Relaxed structures: MgMnP

In MgMnP, every Mg atom was replaced by Zn, Cd or In. Each began in the structure of MgMnP, and the atoms and the lattice relaxed within its symmetry.

MgMnP (P4/nmm), spin-polarized, relaxed in SOGGA (VASP):
{"group": "P4/nmm", "origin": 2, "cell": {"a": 3.711, "c": 6.081}, "sites": [["Mg", "2c", 0.25, 0.25, 0.6598], ["Mn", "2a", 0.25, 0.75, 0], ["P", "2c", 0.25, 0.25, 0.2243]]}

MgMnP (P4/nmm), spin-polarized, relaxed in LDA (VASP) (doubtful):
{"group": "P4/nmm", "origin": 2, "cell": {"a": 3.777, "c": 5.756}, "sites": [["Mg", "2c", 0.25, 0.25, 0.664], ["Mn", "2a", 0.25, 0.75, 0], ["P", "2c", 0.25, 0.25, 0.2099]]}

ZnMnP (P4/nmm), spin-polarized, relaxed in PBEsol (our DFT code) (doubtful: it relaxed to a cell whose proportions differ from the given one's by over 8%):
{"group": "P4/nmm", "origin": 2, "cell": {"a": 3.773, "c": 5.394}, "sites": [["Mn", "2a", 0.25, 0.75, 0], ["P", "2c", 0.25, 0.25, 0.2316], ["Zn", "2c", 0.25, 0.25, 0.6675]]}

ZnMnP (P4/nmm), spin-polarized, relaxed in SOGGA (VASP):
{"group": "P4/nmm", "origin": 2, "cell": {"a": 3.75, "c": 5.407}, "sites": [["Mn", "2a", 0.25, 0.75, 0], ["P", "2c", 0.25, 0.25, 0.2336], ["Zn", "2c", 0.25, 0.25, 0.6676]]}

ZnMnP (P4/nmm), spin-polarized, relaxed in LDA (VASP) (doubtful):
{"group": "P4/nmm", "origin": 2, "cell": {"a": 3.763, "c": 5.323}, "sites": [["Mn", "2a", 0.25, 0.75, 0], ["P", "2c", 0.25, 0.25, 0.2309], ["Zn", "2c", 0.25, 0.25, 0.6696]]}

ZnMnP (P4/nmm), spin-polarized, relaxed in HSE06 (our DFT code) (doubtful):
{"group": "P4/nmm", "origin": 2, "cell": {"a": 4.062, "c": 5.778}, "sites": [["Mn", "2a", 0.25, 0.75, 0], ["P", "2c", 0.25, 0.25, 0.2593], ["Zn", "2c", 0.25, 0.25, 0.6667]]}

CdMnP (P4/nmm), spin-polarized, relaxed in PBEsol (our DFT code):
{"group": "P4/nmm", "origin": 2, "cell": {"a": 3.892, "c": 5.807}, "sites": [["Cd", "2c", 0.25, 0.25, 0.6476], ["Mn", "2a", 0.25, 0.75, 0], ["P", "2c", 0.25, 0.25, 0.1961]]}

CdMnP (P4/nmm), spin-polarized, relaxed in SOGGA (VASP):
{"group": "P4/nmm", "origin": 2, "cell": {"a": 3.876, "c": 5.803}, "sites": [["Cd", "2c", 0.25, 0.25, 0.6478], ["Mn", "2a", 0.25, 0.75, 0], ["P", "2c", 0.25, 0.25, 0.1968]]}

CdMnP (P4/nmm), spin-polarized, relaxed in LDA (VASP) (doubtful):
{"group": "P4/nmm", "origin": 2, "cell": {"a": 3.875, "c": 5.751}, "sites": [["Cd", "2c", 0.25, 0.25, 0.6484], ["Mn", "2a", 0.25, 0.75, 0], ["P", "2c", 0.25, 0.25, 0.1962]]}

CdMnP (P4/nmm), spin-polarized, relaxed in HSE06 (our DFT code):
{"group": "P4/nmm", "origin": 2, "cell": {"a": 4.223, "c": 6.161}, "sites": [["Cd", "2c", 0.25, 0.25, 0.6561], ["Mn", "2a", 0.25, 0.75, 0], ["P", "2c", 0.25, 0.25, 0.2367]]}

InMnP (P4/nmm), relaxed in r2SCAN (our DFT code):
{"group": "P4/nmm", "origin": 2, "cell": {"a": 4.0, "c": 6.007}, "sites": [["In", "2c", 0.25, 0.25, 0.6543], ["Mn", "2a", 0.25, 0.75, 0], ["P", "2c", 0.25, 0.25, 0.1682]]}

InMnP (P4/nmm), relaxed in PBEsol (our DFT code):
{"group": "P4/nmm", "origin": 2, "cell": {"a": 3.993, "c": 5.808}, "sites": [["In", "2c", 0.25, 0.25, 0.6558], ["Mn", "2a", 0.25, 0.75, 0], ["P", "2c", 0.25, 0.25, 0.1781]]}

InMnP (P4/nmm), relaxed in SOGGA (VASP):
{"group": "P4/nmm", "origin": 2, "cell": {"a": 3.981, "c": 5.718}, "sites": [["In", "2c", 0.25, 0.25, 0.6587], ["Mn", "2a", 0.25, 0.75, 0], ["P", "2c", 0.25, 0.25, 0.1843]]}

InMnP (P4/nmm), relaxed in LDA (VASP):
{"group": "P4/nmm", "origin": 2, "cell": {"a": 3.982, "c": 5.683}, "sites": [["In", "2c", 0.25, 0.25, 0.6598], ["Mn", "2a", 0.25, 0.75, 0], ["P", "2c", 0.25, 0.25, 0.1845]]}

InMnP (P4/nmm), relaxed in HSE06 (our DFT code):
{"group": "P4/nmm", "origin": 2, "cell": {"a": 4.001, "c": 5.685}, "sites": [["In", "2c", 0.25, 0.25, 0.6628], ["Mn", "2a", 0.25, 0.75, 0], ["P", "2c", 0.25, 0.25, 0.1832]]}

InMnP (P4/nmm), held on the lattice of MgMnP, spin-polarized, relaxed in r2SCAN (our DFT code):
{"group": "P4/nmm", "origin": 2, "cell": {"a": 3.711, "c": 6.335}, "sites": [["In", "2c", 0.25, 0.25, 0.6413], ["Mn", "2a", 0.25, 0.75, 0], ["P", "2c", 0.25, 0.25, 0.1856]]}

InMnP (P4/nmm), held on the lattice of MgMnP, spin-polarized, relaxed in PBEsol (our DFT code):
{"group": "P4/nmm", "origin": 2, "cell": {"a": 3.725, "c": 6.081}, "sites": [["In", "2c", 0.25, 0.25, 0.6501], ["Mn", "2a", 0.25, 0.75, 0], ["P", "2c", 0.25, 0.25, 0.1874]]}

InMnP (P4/nmm), held on the lattice of MgMnP, spin-polarized, relaxed in SOGGA (VASP):
{"group": "P4/nmm", "origin": 2, "cell": {"a": 3.711, "c": 6.082}, "sites": [["In", "2c", 0.25, 0.25, 0.6512], ["Mn", "2a", 0.25, 0.75, 0], ["P", "2c", 0.25, 0.25, 0.1894]]}

InMnP (P4/nmm), held on the lattice of MgMnP, spin-polarized, relaxed in LDA (VASP) (doubtful):
{"group": "P4/nmm", "origin": 2, "cell": {"a": 3.777, "c": 5.757}, "sites": [["In", "2c", 0.25, 0.25, 0.6577], ["Mn", "2a", 0.25, 0.75, 0], ["P", "2c", 0.25, 0.25, 0.1934]]}

InMnP (P4/nmm), held on the lattice of MgMnP, spin-polarized, relaxed in HSE06 (our DFT code) (doubtful):
{"group": "P4/nmm", "origin": 2, "cell": {"a": 3.953, "c": 6.342}, "sites": [["In", "2c", 0.25, 0.25, 0.6657], ["Mn", "2a", 0.25, 0.75, 0], ["P", "2c", 0.25, 0.25, 0.2515]]}
